Relaxed structures: SrPb3Se4

In SrPb3Se4, every Sr atom was replaced by Ca or Ba. Each began in the structure of SrPb3Se4, and the atoms and the lattice relaxed within its symmetry.

SrPb3Se4 (Cmmm), relaxed in HSE06 (our DFT code):
{"group": "Cmmm", "cell": {"a": 8.779, "b": 12.404, "c": 4.384}, "sites": [["Pb", "2b", 0, 0.5, 0], ["Pb", "4f", 0.25, 0.25, 0.5], ["Se", "4h", 0.2496, 0.5, 0.5], ["Se", "4i", 0, 0.2502, 0], ["Sr", "2a", 0, 0, 0]]}

SrPb3Se4 (Cmmm), relaxed in LDA (our DFT code):
{"group": "Cmmm", "cell": {"a": 8.594, "b": 12.14, "c": 4.289}, "sites": [["Pb", "2b", 0, 0.5, 0], ["Pb", "4f", 0.25, 0.25, 0.5], ["Se", "4h", 0.2498, 0, 0.5], ["Se", "4i", 0, 0.25, 0], ["Sr", "2a", 0, 0, 0]]}

SrPb3Se4 (Cmmm), relaxed in BEEF-vdW (VASP):
{"group": "Cmmm", "cell": {"a": 8.909, "b": 12.597, "c": 4.455}, "sites": [["Pb", "2b", 0, 0.5, 0], ["Pb", "4f", 0.25, 0.25, 0.5], ["Se", "4h", 0.2492, 0, 0.5], ["Se", "4i", 0, 0.2497, 0], ["Sr", "2a", 0, 0, 0]]}

SrPb3Se4 (Cmmm), relaxed in SCAN (VASP):
{"group": "Cmmm", "cell": {"a": 8.761, "b": 12.383, "c": 4.378}, "sites": [["Pb", "2b", 0, 0.5, 0], ["Pb", "4f", 0.25, 0.25, 0.5], ["Se", "4h", 0.2497, 0.5, 0.5], ["Se", "4i", 0, 0.2504, 0], ["Sr", "2a", 0, 0, 0]]}

CaPb3Se4 (Cmmm), relaxed in HSE06 (our DFT code):
{"group": "Cmmm", "cell": {"a": 8.678, "b": 12.25, "c": 4.326}, "sites": [["Ca", "2a", 0, 0, 0], ["Pb", "2b", 0, 0.5, 0], ["Pb", "4f", 0.25, 0.25, 0.5], ["Se", "4h", 0.2416, 0, 0.5], ["Se", "4i", 0, 0.2454, 0]]}

CaPb3Se4 (Cmmm), relaxed in PBEsol (VASP):
{"group": "Cmmm", "cell": {"a": 8.586, "b": 12.119, "c": 4.278}, "sites": [["Ca", "2a", 0, 0, 0], ["Pb", "2b", 0, 0.5, 0], ["Pb", "4f", 0.25, 0.25, 0.5], ["Se", "4h", 0.2412, 0, 0.5], ["Se", "4i", 0, 0.2453, 0]]}

CaPb3Se4 (Cmmm), relaxed in r2SCAN (our DFT code):
{"group": "Cmmm", "cell": {"a": 8.684, "b": 12.256, "c": 4.326}, "sites": [["Ca", "2a", 0, 0, 0], ["Pb", "2b", 0, 0.5, 0], ["Pb", "4f", 0.25, 0.25, 0.5], ["Se", "4h", 0.2409, 0, 0.5], ["Se", "4i", 0, 0.2451, 0]]}

CaPb3Se4 (Cmmm), relaxed in SCAN (VASP):
{"group": "Cmmm", "cell": {"a": 8.66, "b": 12.227, "c": 4.318}, "sites": [["Ca", "2a", 0, 0, 0], ["Pb", "2b", 0, 0.5, 0], ["Pb", "4f", 0.25, 0.25, 0.5], ["Se", "4h", 0.2412, 0, 0.5], ["Se", "4i", 0, 0.2454, 0]]}

BaPb3Se4 (Cmmm), relaxed in LDA (our DFT code):
{"group": "Cmmm", "cell": {"a": 8.715, "b": 12.303, "c": 4.352}, "sites": [["Ba", "2a", 0, 0, 0], ["Pb", "2b", 0, 0.5, 0], ["Pb", "4f", 0.25, 0.25, 0.5], ["Se", "4h", 0.2405, 0.5, 0.5], ["Se", "4i", 0, 0.2549, 0]]}

BaPb3Se4 (Cmmm), relaxed in BEEF-vdW (VASP):
{"group": "Cmmm", "cell": {"a": 9.027, "b": 12.764, "c": 4.521}, "sites": [["Ba", "2a", 0, 0, 0], ["Pb", "2b", 0, 0.5, 0], ["Pb", "4f", 0.25, 0.25, 0.5], ["Se", "4h", 0.2416, 0.5, 0.5], ["Se", "4i", 0, 0.2544, 0]]}

BaPb3Se4 (Cmmm), relaxed in SCAN (VASP):
{"group": "Cmmm", "cell": {"a": 8.892, "b": 12.561, "c": 4.444}, "sites": [["Ba", "2a", 0, 0, 0], ["Pb", "2b", 0, 0.5, 0], ["Pb", "4f", 0.25, 0.25, 0.5], ["Se", "4h", 0.2398, 0.5, 0.5], ["Se", "4i", 0, 0.2553, 0]]}

BaPb3Se4 (Cmmm), held on the lattice of SrPb3Se4, relaxed in HSE06 (our DFT code):
{"group": "Cmmm", "cell": {"a": 8.779, "b": 12.404, "c": 4.384}, "sites": [["Ba", "2a", 0, 0, 0], ["Pb", "2b", 0, 0.5, 0], ["Pb", "4f", 0.25, 0.25, 0.5], ["Se", "4h", 0.2403, 0.5, 0.5], ["Se", "4i", 0, 0.2549, 0]]}

BaPb3Se4 (Cmmm), held on the lattice of SrPb3Se4, relaxed in PBEsol (VASP):
{"group": "Cmmm", "cell": {"a": 8.686, "b": 12.273, "c": 4.337}, "sites": [["Ba", "2a", 0, 0, 0], ["Pb", "2b", 0, 0.5, 0], ["Pb", "4f", 0.25, 0.25, 0.5], ["Se", "4h", 0.2406, 0.5, 0.5], ["Se", "4i", 0, 0.2548, 0]]}

BaPb3Se4 (Cmmm), held on the lattice of SrPb3Se4, relaxed in r2SCAN (our DFT code):
{"group": "Cmmm", "cell": {"a": 8.786, "b": 12.417, "c": 4.389}, "sites": [["Ba", "2a", 0, 0, 0], ["Pb", "2b", 0, 0.5, 0], ["Pb", "4f", 0.25, 0.25, 0.5], ["Se", "4h", 0.2401, 0.5, 0.5], ["Se", "4i", 0, 0.255, 0]]}

BaPb3Se4 (Cmmm), held on the lattice of SrPb3Se4, relaxed in SCAN (VASP):
{"group": "Cmmm", "cell": {"a": 8.761, "b": 12.383, "c": 4.378}, "sites": [["Ba", "2a", 0, 0, 0], ["Pb", "2b", 0, 0.5, 0], ["Pb", "4f", 0.25, 0.25, 0.5], ["Se", "4h", 0.2399, 0.5, 0.5], ["Se", "4i", 0, 0.2552, 0]]}
